Computed properties of V2CrC2 (Cmc21)

This crystal was derived from Cr3C2 (Cmcm) by replacing 66.7% of the Cr by V in an ordered pattern.

We optimised the atoms and lattice with plane-wave r2SCAN in VASP, keeping the symmetry. For comparison we relaxed it with the machine-learned potential PET-OMat-S.

Computing times, on virtual CPUs of a shared Intel Xeon server
Method | k-points | One run
r2SCAN (VASP) | 12×12×5 | not given
r2SCAN (GPAW) | 12×12×5 | 9.8 min on 8 CPUs
TM (VASP) | 12×12×5 | not given
PET-OMat-S | n/a | under 1 s on 1 CPU
One run is the wall time to compute the 10-atom cell from scratch, at fixed geometry with those k-points, plus any analysis of its bands, orbitals and charges, which differs between methods.

The properties listed below are for a state with no moment on Cr. The formation energy's elemental references include diamond-cubic C. The density of states is a broadened average over interpolated bands, and can be 20% or more from the value at the Fermi level itself.

The crystal is orthorhombic (Cmc21). Its primitive cell in fractional coordinates:
a, b, c = 4.854, 4.854, 7.055 Å; α, β, γ = 90°, 90°, 145.36°
C 0.9996 0.0004 0.9972
C 0.0004 0.9996 0.4972
C 0.2581 0.7419 0.2583
C 0.7419 0.2581 0.7583
V 0.9066 0.0934 0.2479
V 0.0934 0.9066 0.7479
V 0.6404 0.3596 0.0728
V 0.3596 0.6404 0.5728
Cr 0.3626 0.6374 0.9238
Cr 0.6374 0.3626 0.4238

Property | r2SCAN | PET-OMat-S
Formation energy (eV/atom) | −0.395 | −0.382
Volume per atom (Å³) | 9.45 | 9.56
Density of states within 0.4 eV of E_F (states/eV per atom) | 0.63 | n/a

It has no band gap in r2SCAN, and the states at the Fermi level are mainly V d and Cr d.

At 0 K, PET-OMat-S finds it unstable against strain. Its r2SCAN energy of mixing from Cr3C2 and V3C2 in the Cmcm structure is +10 meV/atom.